TaMoGe2Si2 (I41md)

TaMoGe2Si2 was built from WGeSi (I4mm; itself made from WSi2 by substitution) by replacing W by Ta, then replacing 50% of the Ta by Mo in an ordered pattern.

Our DFT code relaxed the cell in PBE, with our DFT code's soft PAW datasets, plane waves to 420 eV, Gaussian smearing of 0.1 eV. A copy was also relaxed with the machine-learned potential MACE-MPA-0 and AM05 (VASP).

Computing times, on virtual CPUs of a shared Intel Xeon (Granite Rapids) server
Method | k-points | One run
PBE (our DFT code) | 6×6×6 | 2.5 min on 1 CPU
AM05 (VASP) | 6×6×6 | not given
r2SCAN+SOC (our DFT code) | 6×6×6 | 2.4 min on 8 CPUs
MACE-MPA-0 | n/a | under 1 s on 1 CPU
One run is the wall time to compute the 12-atom cell from scratch, at fixed geometry with those k-points, plus any analysis of its bands, orbitals and charges, which differs between methods.

The density of states is a broadened average over interpolated bands, and can be 20% or more from the value at the Fermi level itself.

Formation energy (eV/atom): PBE gives −0.266, MACE-MPA-0 gives −0.279, AM05 gives −0.405
Volume per atom (Å³): PBE gives 15.04, MACE-MPA-0 gives 14.76, AM05 gives 14.54
Bulk modulus (GPa): MACE-MPA-0 gives 180
Density of states within 0.4 eV of E_F (states/eV per atom): PBE gives 0.31, AM05 gives 0.30

It has no band gap in PBE, and the states at the Fermi level are mainly Mo d and Ta d.

At 0 K, MACE-MPA-0 finds no imaginary vibration in a supercell of 48 atoms. Its PBE energy of mixing from TaGeSi and MoGeSi in the I4mm structure is +14 meV/atom.

The crystal is tetragonal (I41md). Its primitive cell in fractional coordinates:
a, b, c = 4.681, 4.681, 8.877 Å; α, β, γ = 105.29°, 74.71°, 90°
Si 0.1686 0.8314 0.6628
Si 0.4186 0.0814 0.1628
Si 0.6685 0.3315 0.663
Si 0.9185 0.5815 0.163
Ge 0.333 0.667 0.334
Ge 0.583 0.917 0.834
Ge 0.8333 0.1667 0.3334
Ge 0.0833 0.4167 0.8334
Mo 0.9981 0.0019 0.0038
Mo 0.2481 0.2519 0.5038
Ta 0.4986 0.5014 0.0029
Ta 0.7486 0.7514 0.5029